Relaxed structures: GaAlAs2

In GaAlAs2, one As atom in 12 (site 1 of 6) was replaced by Ge or Te. All runs used one cell of 24 atoms, in which the atoms and the lattice relaxed.

GaAlAs2 (P1), relaxed in PBEsol (VASP):
24
Lattice="2.3176 -4.0128 -6.5538 2.318 4.0129 -6.5537 10.4139 2.0069 -0.0057" pbc="T T T"
As 4.633 0 -10.65
As 8.103 2.006 -10.654
Al 6.952 0 -9.827
Ga 10.419 2.007 -9.834
As 3.475 -2.007 -7.375
As 6.948 0 -7.373
As 3.475 2.006 -7.375
As 10.416 2.007 -7.378
As 6.948 4.013 -7.373
Al 5.794 -2.006 -6.556
Ga 9.261 0.001 -6.558
Al 5.794 2.007 -6.555
Al 12.731 2.006 -6.562
Ga 9.261 4.014 -6.557
As 2.315 0 -4.097
As 9.258 0.001 -4.101
As 5.786 2.006 -4.1
As 9.258 4.014 -4.101
Al 4.635 0 -3.273
Ga 11.569 0 -3.284
Ga 8.101 2.007 -3.28
Ga 11.569 4.013 -3.284
As 8.099 2.007 -0.825
Al 10.413 2.006 -0.008

Ge substituting for As (site 1 of 6) in GaAlAs2 (P1), 1 in 12, relaxed in PBEsol (VASP):
24
Lattice="2.2946 -4.0225 -6.5208 2.2977 4.0213 -6.5189 10.4589 2.0149 0.0447" pbc="T T T"
As 4.598 0.009 -10.591
As 11.583 0.002 -10.557
As 8.086 2.011 -10.578
Al 6.928 -0.003 -9.768
Ga 10.407 2.014 -9.759
Ga 13.866 4.022 -9.69
As 3.456 -2.012 -7.33
As 10.435 -1.998 -7.292
As 6.94 -0.001 -7.314
Ge 3.486 2.009 -7.295
As 10.415 2.002 -7.3
As 6.968 4.028 -7.305
Al 5.784 -2.013 -6.515
Ga 9.241 -0.006 -6.513
Al 5.792 2.018 -6.506
Al 12.74 2.019 -6.505
Ga 9.279 4.032 -6.496
As 2.303 -0.012 -4.071
As 9.281 0.002 -4.054
As 5.812 2.013 -4.045
Al 4.636 0.005 -3.244
Ga 8.122 2.012 -3.226
Ga 11.609 4.025 -3.222
Al 10.458 2.01 0.021

Te substituting for As (site 1 of 6) in GaAlAs2 (P1), 1 in 12, relaxed in PBEsol (VASP):
24
Lattice="2.3437 -4.0615 -6.6054 2.3399 4.0676 -6.6104 10.5081 2.0274 -0.0115" pbc="T T T"
As 4.7 -0.03 -10.72
As 11.669 0.005 -10.742
As 8.19 2.035 -10.737
Al 7.035 0.011 -9.924
Ga 10.529 2.027 -9.912
As 3.53 -2.03 -7.45
As 7.005 -0.022 -7.451
Te 3.507 2.034 -7.456
As 10.489 -2.024 -7.436
As 10.472 2.025 -7.44
As 7.036 4.091 -7.441
Al 5.852 -2.035 -6.59
Al 12.759 -1.88 -6.553
Ga 9.328 -0.006 -6.616
Al 12.75 1.875 -6.558
Ga 9.368 4.072 -6.599
Al 6.042 2.039 -6.535
As 9.297 -0.004 -4.151
As 2.362 0.034 -4.112
As 5.849 2.031 -4.095
Ga 11.671 -0.005 -3.58
Al 4.7 -0.01 -3.304
Ga 8.197 2.038 -3.3
Ga 11.641 4.061 -3.338
